Magnetic moments of CsMnV2O7 (P2/c)

The starting structure is that of CsCrV2O7 (P2/c), with Cr replaced by Mn.

Method
VASP relaxed the atoms and the lattice in PBE+U, with PBE PAW potentials (O, V_pv, Mn_pv, Cs_sv), a 520 eV cutoff, Gaussian smearing of 0.05 eV, U = 3.25 eV on V d, U = 3.9 eV on Mn d and 3×5×3 k-points along the computed cell's own vectors. r2SCAN was run once at that geometry, with no U, from the same starting spins. The spins are collinear and spin–orbit coupling is left out, so no moment has an orbital part. An atom's moment is the part within a sphere round it, so the atoms' moments needn't add up to the cell's. In a test, such moments on V to Ni lay typically 0.2 to 0.4 μB from measured ordered moments. In a test, a search of spin orders like the one below ended with antiparallel spins for three in four known antiferromagnets, and with parallel ones for seven in eight ferromagnets.

Computing times, on virtual CPUs of a shared server
Method | k-points | Work | Runs | Total CPU time
PBE+U (VASP) | 3×5×3 | 1 cell of 22 atoms, relaxed | 3 | 86 min
r2SCAN (VASP) | 3×5×3 | 1 cell of 22 atoms, fixed geometry | 1 | 72 min
A total includes any relaxation, mostly from another method's geometry, and further runs for band edges, spin states, other properties or references, whose cells and meshes can differ.

The PBE+U formation energy is against the pure elements, each relaxed by the same method but with no U on V or Mn. It includes the fitted corrections of Wang et al. (2021) that the Materials Project uses: −0.687 eV for each O, −1.700 eV for each V and −1.668 eV for each Mn. In a test on known compounds, such values lay typically 0.05 eV per atom from measured enthalpies, and over 0.18 in one case of ten. It doesn't show whether the crystal is stable against other compounds.

Structure
The crystal is monoclinic, P2/c (No. 13), with a = 8.865 Å, b = 5.115 Å, c = 7.026 Å, β = 100.2°. These and the sites are of the conventional cell, and the computed one has 22 atoms.

Element | Site | Position | Spin moment in PBE+U (μB) | Spin moment in r2SCAN (μB)
O | 4g | 0.3293, 0.1085, 0.8807 | −0.02 | −0.02
O | 4g | 0.1055, 0.1437, 0.1136 | 0.01 | 0.02
O | 4g | 0.1875, 0.3287, 0.4722 | −0.06 | −0.04
O | 2e | 0, 0.7234, 1/4 | −0.04 | −0.01
V | 4g | 0.1559, 0.0097, 0.3751 | 0.11 | 0.13
Mn | 2c | 0, 1/2, 0 | 3.88 | 3.72
Cs | 2f | 1/2, 0.3842, 1/4 | 0.00 | 0.00

Results
Property | Method and value
Net spin moment of the 22-atom cell | PBE+U gives 8.00 μB, r2SCAN gives 8.00 μB
Formation energy | PBE+U gives −2.283 eV/atom
Volume | PBE+U gives 14.25 Å³ per atom

In PBE+U the state given has parallel spins, and a gap at the computed k-points. Its spins started with sizes of 3 μB on V and 5 μB on Mn. The crystal was first relaxed from a start with parallel spins, and one other pattern of signs was then tried at that geometry. The first state is the one given. The other had antiparallel spins that cancel, and lay 4 meV per atom of Mn above it. So small a difference leaves the true order open. The relaxation kept the symmetry of the atoms and their starting spins. Any distortions of under 0.02 Å were then averaged out.